Mg3ZnSe4 (P3m1)

Mg3ZnSe4 was modelled from Cd3ZnSe4 (P3m1; itself made from CdSe by substitution) by replacing Cd by Mg.

Method
We optimised the atoms and lattice with plane-wave PBEsol in VASP, keeping the symmetry. We then ran the hybrid HSE06 (VASP) and revTPSS (VASP) on the result. For comparison we relaxed it with the machine-learned potential PET-OMAD-S.

Computing times, on virtual CPUs of a shared server
Method | k-points | One run
PBEsol (VASP) | 7×7×2 | 54 s on 1 CPU
revTPSS (VASP) | 7×7×2 | 6.7 min on 1 CPU
HSE06 (VASP) | 4×4×1 | 2.6 min on 1 CPU
PET-OMAD-S | n/a | under 1 s on 1 CPU
One run is the wall time to compute the 8-atom cell from scratch, at fixed geometry with those k-points, plus any analysis of its bands, orbitals and charges, which differs between methods.

Structure
Trigonal, P3m1 (No. 156), with a = 4.147 Å, c = 13.535 Å
Zn 1b (1/3, 2/3, 0.7505)
Se 1b (1/3, 2/3, 0.4398), 1a (0, 0, 0.1849), 1b (1/3, 2/3, 0.9313), 1a (0, 0, 0.6957)
Mg 1b (1/3, 2/3, 0.2499), 1a (0, 0, 0.5047), 1a (0, 0, 0.9949)

Mg has 4 Se at 2.54 to 2.58 Å; Zn has 4 Se at 2.45 to 2.51 Å.

Stability
At 0 K, PET-OMAD-S finds no imaginary vibration in a supercell of 32 atoms.

Properties
Band gap (eV): PBEsol gives 1.87, HSE06 gives 3.06, revTPSS gives 2.20
Formation energy (eV/atom): PBEsol gives −1.067, PET-OMAD-S gives −1.068
Volume per atom (Å³): PBEsol gives 25.20, PET-OMAD-S gives 25.18
Bulk modulus (GPa): PET-OMAD-S gives 49
Harmonic-mean electron mass (m_e): PBEsol gives 0.159
Harmonic-mean hole mass (m_e): PBEsol gives 0.42

In PBEsol the gap is direct; the valence edge is mainly Se p; the conduction edge is mainly Zn s and Se s.